Relaxed structures: Cu2HgSnTe4

In Cu2HgSnTe4, one Te atom in 16 was replaced by S, Cl or Br. All runs used one cell of 32 atoms, in which the atoms and the lattice relaxed.

Cu2HgSnTe4 (I-42m), relaxed in PBE0:
{"group": "I-42m", "cell": {"a": 6.273, "c": 12.337}, "sites": [["Cu", "4d", 0, 0.5, 0.25], ["Hg", "2a", 0, 0, 0], ["Sn", "2b", 0, 0, 0.5], ["Te", "8i", 0.2456, 0.2456, 0.3604]]}

S substituting for Te in Cu2HgSnTe4 (I-42m), 1 in 16, relaxed in r2SCAN:
32
Lattice="-6.2262 -6.2262 0 -6.223 6.223 -0.0127 -0.0142 -6.2121 -12.248" pbc="T T T"
Hg -6.267 -6.186 -12.164
Sn -9.315 -3.137 -12.217
Te -7.897 -7.765 -10.455
Te -10.895 -4.68 -10.483
Te -4.688 -4.555 -10.455
Te -7.772 -1.557 -10.483
Cu -6.251 -9.306 -9.228
Cu -3.147 -6.202 -9.228
Cu -9.545 -6.352 -8.995
Cu -6.1 -2.908 -8.995
Te -4.695 -7.758 -7.876
Te -7.762 -4.69 -7.914
Te -1.534 -4.692 -7.912
S -4.737 -1.489 -7.797
Hg -3.173 -3.053 -6.255
Sn -6.145 -0.081 -6.258
Sn -6.243 -6.209 -6.137
Hg -9.33 -3.122 -6.148
Te -4.673 -4.651 -4.427
Te -1.576 -1.553 -4.427
Te -7.711 -1.549 -4.44
Te -4.678 1.485 -4.44
Cu -9.315 0.003 -3.14
Cu -6.23 3.089 -3.14
Cu -6.201 -3.103 -3.05
Cu -3.123 -0.025 -3.05
Te -7.791 -4.662 -1.761
Te -10.862 -1.59 -1.823
Te -7.783 1.557 -1.767
Te -4.655 -1.571 -1.663
Sn -9.338 -3.114 -0.016
Hg -12.43 -0.022 -0.038

S substituting for Te in Cu2HgSnTe4 (I-42m), 1 in 16, relaxed in PBEsol:
32
Lattice="-6.1574 -6.1574 0 -6.1772 6.1772 -0.0134 -0.0033 -6.1541 -12.1472" pbc="T T T"
Hg -6.2 -6.115 -12.071
Sn -9.222 -3.093 -12.114
Te -10.8 -4.629 -10.374
Te -7.686 -1.515 -10.374
Te -7.801 -7.661 -10.349
Te -4.654 -4.514 -10.349
Cu -6.18 -9.205 -9.153
Cu -3.11 -6.135 -9.153
Cu -9.445 -6.274 -8.924
Cu -6.04 -2.87 -8.924
Te -7.689 -4.625 -7.875
Te -1.528 -4.629 -7.854
Te -4.623 -7.691 -7.822
S -4.675 -1.483 -7.754
Hg -3.158 -2.999 -6.218
Sn -6.09 -0.068 -6.208
Sn -6.174 -6.14 -6.085
Hg -9.232 -3.083 -6.106
Te -4.606 -4.585 -4.372
Te -1.573 -1.551 -4.372
Te -7.65 -1.533 -4.382
Te -4.624 1.493 -4.382
Cu -9.229 0.021 -3.122
Cu -6.178 3.072 -3.122
Cu -6.136 -3.062 -3.027
Cu -3.095 -0.022 -3.027
Te -7.695 -4.619 -1.76
Te -10.769 -1.546 -1.824
Te -7.703 1.545 -1.77
Te -4.62 -1.538 -1.659
Sn -9.244 -3.071 -0.016
Hg -12.312 -0.002 -0.041

S substituting for Te in Cu2HgSnTe4 (I-42m), 1 in 16, relaxed in r2SCAN+D3(BJ):
32
Lattice="-6.1853 -6.1853 0 -6.1816 6.1816 -0.0118 -0.0135 -6.1718 -12.1735" pbc="T T T"
Hg -6.225 -6.145 -12.085
Sn -9.249 -3.122 -12.139
Te -7.848 -7.71 -10.388
Te -10.825 -4.653 -10.416
Te -4.66 -4.523 -10.388
Te -7.718 -1.545 -10.416
Cu -6.211 -9.243 -9.172
Cu -3.128 -6.16 -9.172
Cu -9.48 -6.306 -8.937
Cu -6.065 -2.89 -8.937
Te -7.711 -4.659 -7.871
Te -1.527 -4.659 -7.864
Te -4.662 -7.708 -7.829
S -4.705 -1.48 -7.751
Hg -3.162 -3.024 -6.228
Sn -6.106 -0.079 -6.217
Sn -6.202 -6.168 -6.096
Hg -9.268 -3.103 -6.111
Te -4.637 -4.616 -4.4
Te -7.659 -1.543 -4.41
Te -1.57 -1.549 -4.4
Te -4.642 1.474 -4.41
Cu -9.251 0.003 -3.125
Cu -6.188 3.066 -3.125
Cu -6.156 -3.083 -3.027
Cu -3.102 -0.03 -3.027
Te -7.735 -4.635 -1.752
Te -10.791 -1.58 -1.818
Te -7.727 1.542 -1.759
Te -4.625 -1.56 -1.647
Sn -9.276 -3.095 -0.017
Hg -12.343 -0.028 -0.039

S substituting for Te in Cu2HgSnTe4 (I-42m), 1 in 16, relaxed in PBE0:
32
Lattice="-6.2382 -6.2382 0 -6.2257 6.2257 -0.0165 -0.0225 -6.2157 -12.2424" pbc="T T T"
Hg -6.285 -6.191 -12.163
Sn -9.334 -3.142 -12.22
Te -7.925 -7.782 -10.489
Te -10.903 -4.68 -10.522
Te -4.695 -4.551 -10.489
Te -7.797 -1.574 -10.522
Cu -6.266 -9.316 -9.233
Cu -3.161 -6.21 -9.233
Cu -9.571 -6.367 -8.986
Cu -6.109 -2.906 -8.986
Te -4.714 -7.763 -7.851
Te -7.769 -4.707 -7.897
Te -1.525 -4.713 -7.89
S -4.757 -1.481 -7.719
Sn -6.257 -6.219 -6.152
Hg -9.343 -3.133 -6.159
Hg -3.148 -3.09 -6.207
Sn -6.162 -0.076 -6.246
Te -4.701 -4.675 -4.457
Te -7.716 -1.548 -4.479
Te -1.563 -1.537 -4.457
Te -4.69 1.478 -4.479
Cu -9.327 -0.005 -3.14
Cu -6.233 3.088 -3.14
Cu -6.213 -3.107 -3.047
Cu -3.131 -0.025 -3.047
Te -10.871 -1.606 -1.791
Te -7.819 -4.658 -1.73
Te -7.801 1.563 -1.74
Te -4.655 -1.584 -1.632
Sn -9.357 -3.119 -0.016
Hg -12.449 -0.027 -0.041

S substituting for Te in Cu2HgSnTe4 (I-42m), 1 in 16, relaxed in HSE06:
32
Lattice="-6.2463 -6.2463 0 -6.2322 6.2322 -0.0162 -0.0231 -6.2233 -12.2436" pbc="T T T"
Hg -6.293 -6.2 -12.165
Sn -9.346 -3.147 -12.221
Te -7.935 -7.791 -10.488
Te -10.917 -4.686 -10.52
Te -4.702 -4.558 -10.488
Te -7.806 -1.576 -10.52
Cu -6.275 -9.327 -9.234
Cu -3.166 -6.217 -9.234
Cu -9.583 -6.375 -8.987
Cu -6.117 -2.91 -8.987
Te -4.719 -7.773 -7.854
Te -7.779 -4.714 -7.9
Te -1.527 -4.719 -7.894
S -4.761 -1.486 -7.722
Sn -6.265 -6.228 -6.153
Hg -9.354 -3.139 -6.158
Hg -3.149 -3.097 -6.205
Sn -6.169 -0.078 -6.247
Te -4.707 -4.681 -4.455
Te -7.727 -1.551 -4.477
Te -1.565 -1.539 -4.455
Te -4.695 1.48 -4.477
Cu -9.338 -0.007 -3.14
Cu -6.24 3.092 -3.14
Cu -6.222 -3.111 -3.047
Cu -3.135 -0.025 -3.047
Te -10.884 -1.609 -1.792
Te -7.828 -4.665 -1.732
Te -7.81 1.564 -1.743
Te -4.66 -1.586 -1.636
Sn -9.368 -3.125 -0.016
Hg -12.464 -0.028 -0.039

Cl substituting for Te in Cu2HgSnTe4 (I-42m), 1 in 16, relaxed in r2SCAN:
32
Lattice="-6.1591 -6.1591 0 -6.2241 6.2241 0.1239 0.1544 -6.3135 -12.6129" pbc="T T T"
Hg 0.109 -6.268 -12.561
Sn -9.145 -3.173 -12.43
Te -7.538 -7.817 -10.828
Te -4.502 -4.78 -10.828
Te -10.703 -4.683 -10.636
Te -7.636 -1.615 -10.636
Cu -6.044 -9.359 -9.404
Cu -9.099 -6.301 -9.444
Cu -2.959 -6.274 -9.404
Cu -6.017 -3.22 -9.444
Cl -4.209 -1.95 -8.522
Te -4.537 -7.781 -8.034
Te -1.306 -4.853 -8.04
Te -7.669 -4.649 -8.019
Sn -6.11 -6.208 -6.311
Hg -2.718 -3.441 -6.181
Sn -5.793 -0.366 -6.245
Hg -9.172 -3.146 -6.044
Te -4.726 -4.539 -4.517
Te -1.62 -1.433 -4.517
Te -7.79 -1.342 -4.371
Te -4.817 1.631 -4.371
Cu -6.284 -2.978 -3.113
Cu -3.181 0.125 -3.113
Cu -9.4 0.144 -3.019
Cu -6.304 3.241 -3.019
Te -4.591 -1.569 -1.778
Te -7.757 -4.561 -1.721
Te -7.797 1.638 -1.672
Te -10.887 -1.431 -1.629
Hg -6.16 0.001 -0.039
Sn -3.14 3.14 0.063

Cl substituting for Te in Cu2HgSnTe4 (I-42m), 1 in 16, relaxed in PBEsol:
32
Lattice="-6.1011 -6.1011 0 -6.1646 6.1646 0.1164 0.146 -6.2472 -12.4857" pbc="T T T"
Hg 0.102 -6.203 -12.448
Sn -2.964 -3.137 -12.423
Sn -9.057 -3.145 -12.307
Te -7.47 -7.724 -10.693
Te -4.478 -4.733 -10.693
Te -10.623 -4.651 -10.516
Te -7.552 -1.58 -10.516
Cu -5.996 -9.268 -9.312
Cu -9.035 -6.244 -9.33
Cu -2.934 -6.207 -9.312
Cu -5.958 -3.167 -9.33
Cl -4.161 -1.94 -8.41
Te -4.488 -7.714 -7.974
Te -1.3 -4.802 -7.961
Te -7.615 -4.588 -7.959
Sn -6.058 -6.144 -6.248
Sn -5.722 -0.379 -6.216
Hg -2.717 -3.384 -6.127
Hg -9.098 -3.105 -6.004
Te -4.678 -4.483 -4.451
Te -1.618 -1.423 -4.451
Te -7.714 -1.327 -4.337
Te -4.774 1.613 -4.337
Cu -6.227 -2.947 -3.089
Cu -3.154 0.125 -3.089
Cu -9.309 0.144 -3.001
Cu -6.245 3.208 -3.001
Te -4.554 -1.547 -1.774
Te -7.677 -4.525 -1.728
Te -7.704 1.603 -1.681
Te -10.79 -1.412 -1.644
Hg -6.101 0 -0.033

Cl substituting for Te in Cu2HgSnTe4 (I-42m), 1 in 16, relaxed in r2SCAN+D3(BJ):
32
Lattice="-6.1164 -6.1164 0 -6.1786 6.1786 0.1355 0.1644 -6.2808 -12.5423" pbc="T T T"
Hg 0.118 -6.235 -12.49
Sn -9.061 -3.172 -12.338
Te -7.47 -7.769 -10.764
Te -4.464 -4.763 -10.764
Te -10.62 -4.669 -10.555
Te -7.564 -1.613 -10.555
Cu -9.021 -6.274 -9.371
Cu -5.959 -3.211 -9.371
Cu -5.994 -9.305 -9.347
Cu -2.928 -6.239 -9.347
Cl -4.131 -1.986 -8.464
Te -4.494 -7.739 -7.986
Te -1.278 -4.839 -7.99
Te -7.609 -4.623 -7.963
Sn -6.055 -6.177 -6.27
Hg -2.702 -3.415 -6.166
Sn -5.723 -0.393 -6.196
Hg -9.091 -3.141 -5.994
Te -4.699 -4.492 -4.497
Te -1.625 -1.417 -4.497
Te -7.741 -1.321 -4.341
Te -4.795 1.625 -4.341
Cu -6.248 -2.953 -3.091
Cu -3.163 0.132 -3.091
Cu -9.343 0.154 -2.996
Cu -6.271 3.227 -2.996
Te -4.55 -1.567 -1.768
Te -7.706 -4.527 -1.709
Te -7.74 1.624 -1.655
Te -10.817 -1.416 -1.618
Hg -6.109 -0.008 -0.046
Sn -3.122 3.122 0.069

Cl substituting for Te in Cu2HgSnTe4 (I-42m), 1 in 16, relaxed in HSE06:
32
Lattice="-6.2486 -6.2486 0 -6.2933 6.2933 0.0275 0.0496 -6.2982 -12.4335" pbc="T T T"
Sn -9.366 -3.131 -12.385
Hg -6.239 -0.009 -12.39
Te -7.809 -7.853 -10.705
Te -4.644 -4.688 -10.705
Te -10.923 -4.654 -10.648
Te -7.843 -1.575 -10.648
Cu -9.354 -6.275 -9.36
Cu -6.222 -3.144 -9.36
Cu -6.217 -9.379 -9.331
Cu -3.119 -6.28 -9.331
Cl -4.649 -1.6 -8.208
Te -1.464 -4.785 -8.005
Te -4.677 -7.82 -7.938
Te -7.805 -4.692 -7.943
Sn -6.242 -6.255 -6.255
Sn -6.12 -0.128 -6.243
Hg -9.375 -3.122 -6.133
Hg -2.765 -3.484 -5.986
Te -4.783 -4.669 -4.467
Te -1.579 -1.465 -4.467
Te -7.864 -1.486 -4.416
Te -4.763 1.616 -4.416
Cu -6.322 -3.057 -3.066
Cu -9.46 0.081 -3.088
Cu -3.191 0.073 -3.066
Cu -6.33 3.211 -3.088
Te -7.841 -4.656 -1.697
Te -4.671 -1.577 -1.708
Te -10.963 -1.534 -1.708
Te -7.887 1.639 -1.714
Sn -9.401 -3.096 0.003
Hg -6.281 0.033 -0.003

Br substituting for Te in Cu2HgSnTe4 (I-42m), 1 in 16, relaxed in r2SCAN:
32
Lattice="-6.1935 -6.1935 0 -6.2307 6.2307 0.1209 0.1377 -6.3312 -12.6162" pbc="T T T"
Hg 0.098 -6.292 -12.551
Sn -3.003 -3.19 -12.552
Sn -9.196 -3.191 -12.458
Te -7.562 -7.865 -10.848
Te -4.523 -4.825 -10.848
Te -10.745 -4.704 -10.66
Te -7.683 -1.642 -10.66
Cu -9.074 -6.272 -9.515
Cu -6.115 -3.313 -9.515
Cu -6.088 -9.411 -9.395
Cu -2.976 -6.299 -9.395
Br -4.238 -1.956 -8.479
Te -4.577 -7.81 -8.047
Te -1.31 -4.883 -8.033
Te -7.711 -4.676 -8.01
Sn -6.143 -6.244 -6.311
Hg -2.734 -3.46 -6.173
Sn -5.84 -0.354 -6.181
Hg -9.23 -3.157 -6.052
Te -4.752 -4.572 -4.518
Te -1.622 -1.442 -4.518
Te -7.844 -1.379 -4.35
Te -4.815 1.651 -4.35
Cu -6.318 -3.015 -3.113
Cu -3.179 0.124 -3.113
Cu -9.443 0.13 -3.004
Cu -6.323 3.249 -3.004
Te -4.608 -1.586 -1.813
Te -7.787 -4.6 -1.713
Te -7.82 1.627 -1.676
Te -10.925 -1.463 -1.624
Hg -6.171 -0.023 -0.062

Br substituting for Te in Cu2HgSnTe4 (I-42m), 1 in 16, relaxed in PBEsol:
32
Lattice="-6.1354 -6.1354 0 -6.1773 6.1773 0.1143 0.1333 -6.2687 -12.5108" pbc="T T T"
Hg 0.096 -6.232 -12.461
Sn -9.11 -3.161 -12.356
Sn -2.982 -3.153 -12.446
Te -7.495 -7.769 -10.731
Te -4.502 -4.776 -10.731
Te -10.672 -4.668 -10.557
Te -7.602 -1.599 -10.557
Cu -9.015 -6.212 -9.417
Cu -6.059 -3.256 -9.417
Cu -6.041 -9.32 -9.321
Cu -2.951 -6.229 -9.321
Br -4.187 -1.948 -8.394
Te -4.529 -7.741 -8.004
Te -1.311 -4.825 -7.967
Te -7.658 -4.612 -7.959
Sn -6.092 -6.179 -6.258
Sn -5.78 -0.355 -6.162
Hg -2.74 -3.395 -6.133
Hg -9.164 -3.106 -6.025
Te -4.697 -4.523 -4.458
Te -1.613 -1.438 -4.458
Te -7.77 -1.37 -4.32
Te -4.765 1.634 -4.32
Cu -6.256 -2.989 -3.094
Cu -3.147 0.12 -3.094
Cu -9.346 0.125 -2.994
Cu -6.261 3.21 -2.994
Te -4.574 -1.562 -1.811
Te -7.707 -4.564 -1.719
Te -7.729 1.594 -1.686
Te -10.833 -1.438 -1.641
Hg -6.111 -0.024 -0.05

Br substituting for Te in Cu2HgSnTe4 (I-42m), 1 in 16, relaxed in r2SCAN+D3(BJ):
32
Lattice="-6.1416 -6.1416 0 -6.184 6.184 0.1376 0.1567 -6.2983 -12.571" pbc="T T T"
Hg 0.11 -6.252 -12.499
Sn -2.967 -3.175 -12.497
Sn -9.099 -3.185 -12.389
Te -7.472 -7.808 -10.809
Te -4.476 -4.811 -10.809
Te -10.646 -4.679 -10.595
Te -7.605 -1.637 -10.595
Cu -8.981 -6.239 -9.465
Cu -6.044 -3.302 -9.465
Cu -6.023 -9.348 -9.356
Cu -2.935 -6.26 -9.356
Br -4.139 -2.003 -8.462
Te -4.523 -7.76 -8.012
Te -1.269 -4.873 -7.996
Te -7.641 -4.643 -7.966
Sn -6.079 -6.205 -6.281
Hg -2.695 -3.447 -6.16
Sn -5.749 -0.392 -6.133
Hg -9.137 -3.146 -6.01
Te -4.718 -4.518 -4.506
Te -1.624 -1.424 -4.506
Te -7.792 -1.348 -4.322
Te -4.794 1.65 -4.322
Cu -6.277 -2.983 -3.099
Cu -3.159 0.135 -3.099
Cu -9.381 0.144 -2.977
Cu -6.286 3.239 -2.977
Te -4.561 -1.581 -1.811
Te -7.729 -4.554 -1.701
Te -7.758 1.616 -1.656
Te -10.851 -1.432 -1.601
Hg -6.11 -0.032 -0.075

Br substituting for Te in Cu2HgSnTe4 (I-42m), 1 in 16, relaxed in HSE06:
32
Lattice="-6.2579 -6.2579 0 -6.302 6.302 0.034 0.0562 -6.3141 -12.4429" pbc="T T T"
Hg 0.051 -6.309 -12.433
Sn -9.373 -3.143 -12.377
Te -7.789 -7.868 -10.744
Te -4.648 -4.726 -10.744
Te -10.929 -4.672 -10.645
Te -7.843 -1.587 -10.645
Cu -9.292 -6.256 -9.398
Cu -6.26 -3.224 -9.398
Cu -6.216 -9.392 -9.338
Cu -3.123 -6.3 -9.338
Br -4.514 -1.744 -8.086
Te -1.534 -4.723 -8.027
Te -4.676 -7.84 -7.936
Te -7.822 -4.694 -7.913
Sn -6.243 -6.273 -6.255
Sn -6.192 -0.066 -6.278
Hg -9.399 -3.117 -6.081
Hg -2.83 -3.428 -5.999
Te -4.786 -4.692 -4.463
Te -1.566 -1.472 -4.463
Te -7.855 -1.467 -4.411
Te -4.791 1.597 -4.411
Cu -6.322 -3.071 -3.076
Cu -9.474 0.071 -3.072
Cu -3.187 0.064 -3.076
Cu -6.329 3.216 -3.072
Te -7.864 -4.652 -1.699
Te -4.66 -1.598 -1.72
Te -10.977 -1.539 -1.689
Te -7.913 1.655 -1.711
Hg -6.286 0.028 -0.054
Sn -9.417 -3.099 0.009
